Crystal record: Ni3ZnO4 (Pm-3n)

This crystal was derived from Pd3ZnO4 (Pm-3n; itself made from CdPd3O4 by substitution) by replacing Pd by Ni.

How was it computed?
The geometry is from PBE (420 eV cutoff) under symmetry constraints. Values from the machine-learned potential SevenNet-0 and r2SCAN follow a separate relaxation.

Computing times, on virtual CPUs of a shared Intel Xeon (Granite Rapids) server
Method | k-points | One run
PBE | 6×6×6 | 71 s on 1 CPU
r2SCAN | 6×6×6 | 2.5 min on 1 CPU
SevenNet-0 | n/a | under 1 s on 1 CPU
One run is the wall time to compute the 16-atom cell from scratch, at fixed geometry with those k-points, plus any analysis of its bands, orbitals and charges, which differs between methods.

A machine-learned potential finds that this structure, once disturbed, distorts and gains at least 76 meV per atom. The density of states is a broadened average over interpolated bands, and can be 20% or more from the value at the Fermi level itself. The properties listed below are for a state with no moment on Ni.

What does the calculation predict?
Property | Method and value
Formation energy (eV/atom) | PBE gives −0.858, r2SCAN gives −1.100
Volume per atom (Å³) | PBE gives 9.60, SevenNet-0 gives 10.32, r2SCAN gives 9.24
Bulk modulus (GPa) | PBE gives 197
Density of states within 0.4 eV of E_F (states/eV per atom) | PBE gives 0.35, r2SCAN gives 0.25
Shear modulus (GPa) | PBE gives 62
Highest phonon at Γ (cm⁻¹) | PBE gives 603, SevenNet-0 gives 302

It has no band gap in PBE, and the states at the Fermi level are mainly Ni d.

What is known of its stability?
At 0 K, PBE finds it unstable, with imaginary vibration at the zone centre (down to 279i cm⁻¹).

Where are the atoms?
{"space_group": "Pm-3n (No. 223)", "abc_angstrom": [5.356, 5.356, 5.356], "angles": [90, 90, 90], "sites": [["O", "8e", 0.25, 0.25, 0.25], ["Zn", "2a", 0, 0, 0], ["Ni", "6c", 0, 0.5, 0.25]]}